Relaxed structures: ZnSb2O4

In ZnSb2O4, one Zn atom in 4 was replaced by Al, Cu or Cd. All runs used one cell of 28 atoms, in which the atoms and the lattice relaxed.

ZnSb2O4 (P42/mbc), relaxed in PBE:
{"group": "P4_2/mbc", "cell": {"a": 8.692, "c": 6.078}, "sites": [["O", "8g", 0.1821, 0.6821, 0.25], ["O", "8h", 0.0942, 0.3638, 0.5], ["Sb", "8h", 0.1638, 0.1808, 0], ["Zn", "4d", 0, 0.5, 0.25]]}

Al substituting for Zn in ZnSb2O4 (P42/mbc), 1 in 4, spin-polarized, relaxed in PBE:
{"group": "C222", "cell": {"a": 11.962, "b": 11.991, "c": 6.034}, "sites": [["Al", "2a", 0, 0, 0], ["O", "4e", 0.1676, 0, 0], ["O", "4f", 0.1762, 0, 0.5], ["O", "4g", 0, 0.3211, 0], ["O", "4h", 0, 0.3138, 0.5], ["O", "8l", 0.0116, 0.1103, 0.7714], ["O", "8l", 0.1202, 0.4789, 0.2493], ["Sb", "8l", 0.0876, 0.2449, 0.2446], ["Sb", "8l", 0.2472, 0.416, 0.7512], ["Zn", "2b", 0, 0.5, 0], ["Zn", "2c", 0, 0.5, 0.5], ["Zn", "2d", 0, 0, 0.5]]}

Cu substituting for Zn in ZnSb2O4 (P42/mbc), 1 in 4, spin-polarized, relaxed in PBE:
{"group": "C222", "cell": {"a": 12.146, "b": 12.743, "c": 6.028}, "sites": [["Cu", "2d", 0, 0, 0.5], ["O", "4e", 0.1864, 0.5, 0], ["O", "4f", 0.1824, 0.5, 0.5], ["O", "4g", 0, 0.1883, 0], ["O", "4h", 0, 0.1939, 0.5], ["O", "8l", 0.0228, 0.3886, 0.2477], ["O", "8l", 0.1111, 0.0153, 0.7433], ["Sb", "8l", 0.0767, 0.2661, 0.7511], ["Sb", "8l", 0.2409, 0.0784, 0.2524], ["Zn", "2a", 0, 0, 0], ["Zn", "2b", 0, 0.5, 0], ["Zn", "2c", 0, 0.5, 0.5]]}

Cd substituting for Zn in ZnSb2O4 (P42/mbc), 1 in 4, relaxed in PBE:
{"group": "C222", "cell": {"a": 12.396, "b": 12.518, "c": 6.144}, "sites": [["Cd", "2d", 0, 0, 0.5], ["O", "4e", 0.1761, 0.5, 0], ["O", "4f", 0.1824, 0.5, 0.5], ["O", "4g", 0, 0.1867, 0], ["O", "4h", 0, 0.1904, 0.5], ["O", "8l", 0.0207, 0.3875, 0.2504], ["O", "8l", 0.1217, 0.024, 0.7684], ["Sb", "8l", 0.0761, 0.263, 0.7519], ["Sb", "8l", 0.2451, 0.075, 0.2453], ["Zn", "2a", 0, 0, 0], ["Zn", "2b", 0, 0.5, 0], ["Zn", "2c", 0, 0.5, 0.5]]}
